Crystal record: CoNi2RuCu3 (Imm2)

CoNi2RuCu3 was built from CoNi3Cu3 (Imm2; itself made from Cu by substitution) by replacing 33.3% of the Ni by Ru in an ordered pattern.

The geometry is from r2SCAN (VASP, 500 eV cutoff) under symmetry constraints. Single-point runs followed with OFR2 (VASP). Values from PBEsol (VASP) and the machine-learned potential PET-OMat-S follow a separate relaxation.

Computing times, on virtual CPUs of a shared Intel Xeon server
Method | k-points | One run
r2SCAN (VASP) | 14×14×14 | not given
PBEsol (VASP) | 14×14×14 | not given
OFR2 (VASP) | 14×14×14 | not given
PET-OMat-S | n/a | under 1 s on 1 CPU
PBEsol+DMFT (w2dynamics) | 14×14×14 | 18 min on 16 CPUs
One run is the wall time to compute the 7-atom cell from scratch, at fixed geometry with those k-points, plus any analysis of its bands, orbitals and charges, which differs between methods. DMFT's k-points and times are for primitive cells, which can have fewer atoms, and one run covers its bands and all the iterations of its loop.

r2SCAN tends to overstate a metal's moments. OFR2 is an orbital-free form of r2SCAN, made for metals, which takes the density's Laplacian in place of the kinetic energy density. The density of states is a broadened average over interpolated bands, and can be 20% or more from the value at the Fermi level itself. The spins were started parallel, and another order may lie lower.

Property | r2SCAN | PBEsol | PET-OMat-S | OFR2
Formation energy (eV/atom) | 0.175 | 0.178 | 0.175 | n/a
Spin moment per atom (μB) | 0.53 | 0.39 | n/a | 0.45
Volume per atom (Å³) | 11.54 | 11.30 | 11.76 | n/a
Bulk modulus (GPa) | n/a | n/a | 178 | n/a
Density of states within 0.4 eV of E_F (states/eV per atom) | 0.89 | 1.13 | n/a | 1.07

It has no band gap in r2SCAN. Dynamical mean-field theory (PBEsol+DMFT in w2dynamics; U = 7.3 eV and J = 0.88 eV on Co d; U = 8.5 eV and J = 0.93 eV on Ni d; U = 4.7 eV and J = 0.62 eV on Ru d) describes the paramagnet at 600 K. Such results depend on U and J. The paramagnet is a metal whose quasiparticles are damped, so its mass enhancement is rough. It has a mass enhancement of 2.6 and unscreened d moments of up to 1.2 μB.

At 0 K, PET-OMat-S finds no imaginary vibration in a supercell of 56 atoms. In r2SCAN it is unstable against its elements.

The crystal is orthorhombic (Imm2). Its primitive cell in fractional coordinates:
a, b, c = 2.472, 3.662, 9.19 Å; α, β, γ = 101.49°, 97.73°, 90°
Co 0.2915 0.2915 0.583
Ru 0.5695 0.5695 0.1391
Ni 0.8547 0.8547 0.7095
Ni 0.4245 0.4245 0.849
Cu 0.9928 0.9928 0.9855
Cu 0.1486 0.1486 0.2971
Cu 0.7184 0.7184 0.4367